Tetragonal CdPt4Zn3 from first principles

CdPt4Zn3 was modelled from MgPt4Zn3 (I4/mmm) by replacing Mg by Cd.

How was it computed?
r2SCAN: meta-GGA DFT (VASP), gave the structure
PBEsol: plane-wave DFT (VASP), relaxed for itself
MACE-MPA-0: machine-learned potential, relaxed for itself

Computing times, on virtual CPUs of a shared AMD EPYC server
Method | k-points | One run
r2SCAN (VASP) | 9×9×9 | 3.6 min on 4 CPUs
PBEsol (VASP) | 9×9×9 | 4.1 min on 1 CPU
HLE17 (VASP) | 9×9×9 | 9.1 min on 4 CPUs
SCAN (VASP) | 9×9×9 | 6.6 min on 6 CPUs
MACE-MPA-0 | n/a | under 1 s on 1 CPU
One run is the wall time to compute the 8-atom cell from scratch, at fixed geometry with those k-points, plus any analysis of its bands, orbitals and charges, which differs between methods.

Optical values are for the mean permittivity over polarisations, from direct transitions, broadened by 0.1 eV or more, and lack excitons, local fields and phonons. They have a k-mesh of their own (14×14×14), which can leave them a few per cent off. Free electrons have Gaussian fillings of 0.2 eV here, and an assumed damping of 0.1 eV. In tests on known metals, the reflectance of orange or red light was typically 5 points off, but up to 30 in coloured ones such as copper and gold. In tests on known crystals, the index and extinction at 193 nm were typically 0.1 off, and at times 0.6. The density of states is a broadened average over interpolated bands, and can be 20% or more from the value at the Fermi level itself.

Where are the atoms?
data_CdPt4Zn3
_symmetry_space_group_name_H-M 'I4/mmm'
_symmetry_Int_Tables_number 139
_cell_length_a 4.083
_cell_length_b 4.083
_cell_length_c 14.36
_cell_angle_alpha 90
_cell_angle_beta 90
_cell_angle_gamma 90
loop_
_atom_site_label
_atom_site_fract_x
_atom_site_fract_y
_atom_site_fract_z
Cd1 0 0 0
Zn1 0 0 0.5
Zn2 0 0 0.25
Pt1 0 0.5 0.1327

What does the calculation predict?
Property | Method and value
Formation energy (eV/atom) | r2SCAN gives −0.540, PBEsol gives −0.478, MACE-MPA-0 gives −0.488
Volume per atom (Å³) | r2SCAN gives 14.96, PBEsol gives 14.70, MACE-MPA-0 gives 15.34
Reflectance at 589 nm (%) | r2SCAN gives 55.6, PBEsol gives 55.7
Refractive index at 589 nm | r2SCAN gives 2.33, PBEsol gives 2.38
Extinction coefficient at 193 nm | r2SCAN gives 1.81, PBEsol gives 1.81
Bulk modulus (GPa) | MACE-MPA-0 gives 161
Density of states at E_F (states/eV per atom) | r2SCAN gives 0.22, PBEsol gives 0.23
Highest phonon at Γ (cm⁻¹) | PBEsol gives 217, MACE-MPA-0 gives 187

It has no band gap in r2SCAN.

What is known of its stability?
At 0 K, PBEsol finds no imaginary vibration at the zone centre.